Relaxed structures: MgCd2Se3

In MgCd2Se3, every Cd atom was replaced by Zn or Hg. Each began in the structure of MgCd2Se3, and the atoms and the lattice relaxed within its symmetry.

MgHg2Se3 (Immm), held on the lattice of MgCd2Se3, relaxed in PBEsol (VASP):
{"group": "Immm", "cell": {"a": 3.948, "b": 5.58, "c": 11.853}, "sites": [["Hg", "4i", 0, 0, 0.3332], ["Mg", "2a", 0, 0, 0], ["Se", "2d", 0, 0.5, 0], ["Se", "4j", 0, 0.5, 0.3423]]}
